Relaxed structures: BiIn3O6

In BiIn3O6, every Bi atom was replaced by As, Y or Sb. Each began in the structure of BiIn3O6, and the atoms and the lattice relaxed within its symmetry.

YIn3O6 (R3), held on the lattice of BiIn3O6, relaxed in PBEsol (VASP):
{"group": "R3", "cell": {"a": 5.653, "c": 14.733}, "sites": [["In", "3a", 0, 0, 0.1443], ["In", "3a", 0, 0, 0.3577], ["In", "3a", 0, 0, 0.8561], ["O", "9b", 0.0348, 0.3665, 0.4178], ["O", "9b", 0.0481, 0.6797, 0.9164], ["Y", "3a", 0, 0, 0.6394]]}
